Zr3CoAu5Al3 (Imm2)

Zr3CoAu5Al3 was built from ZrAu2Al (Fm-3m) by replacing 16.7% of the Au by Pd in an ordered pattern, then replacing Pd by Co.

The DFT code relaxed the cell in r2SCAN, with the DFT code's soft PAW datasets, plane waves to 500 eV, Gaussian smearing of 0.1 eV. A copy was also relaxed with the hybrid HSE06, the hybrid HSEsol+SOC and the machine-learned potential PET-OMat-S.

Computing times, on virtual CPUs of a shared AMD EPYC server
Method | k-points | One run
r2SCAN | 6×6×6 | 2.3 min on 1 CPU
r2SCAN+rVV10 | 6×6×6 | 68 s on 1 CPU
HSE06 | 6×6×6 | 89 s on 8 CPUs
HSEsol+SOC | 6×6×6 | 8.4 min on 16 CPUs
PET-OMat-S | n/a | under 1 s on 1 CPU
One run is the wall time to compute the 12-atom cell from scratch, at fixed geometry with those k-points, plus any analysis of its bands, orbitals and charges, which differs between methods.

A machine-learned potential finds that this structure, once disturbed, distorts and gains at least 18 meV per atom. The properties listed below are for a state with no moment on Co. HSE06 tends to make a metal's bands too wide and its moments too large, so a GGA is often nearer to measurement. HSEsol+SOC tends to make a metal's bands too wide and its moments too large, so a GGA is often nearer to measurement. HSEsol is HSE06's screened hybrid on PBEsol in place of PBE. The density of states is a broadened average over interpolated bands, and can be 20% or more from the value at the Fermi level itself.

The crystal is orthorhombic, Imm2 (No. 44), with a = 4.577 Å, b = 13.860 Å, c = 6.552 Å. Its sites are Al 2a (0, 0, 0.508), 4d (0, 0.3346, 0.510); Zr 2a (0, 0, 0.056), 4d (0, 0.3590, 0.965); Co 2b (1/2, 0, 0.241); Au 4d (0, 0.1583, 0.743), 2b (0, 1/2, 0.307), 4d (0, 0.1984, 0.227).

At 0 K, r2SCAN finds a vibration that is very soft or unstable.

Formation energy (eV/atom): r2SCAN gives −0.561, HSE06 gives −0.531, PET-OMat-S gives −0.551
Volume per atom (Å³): r2SCAN gives 17.32, HSE06 gives 17.27, HSEsol+SOC gives 16.79, PET-OMat-S gives 17.62
Density of states within 0.4 eV of E_F (states/eV per atom): r2SCAN gives 0.34, HSE06 gives 0.26, HSEsol+SOC gives 0.26
Highest phonon at Γ (cm⁻¹): r2SCAN gives 279, PET-OMat-S gives 258

It has no band gap in r2SCAN. It has none in HSE06 or HSEsol+SOC either.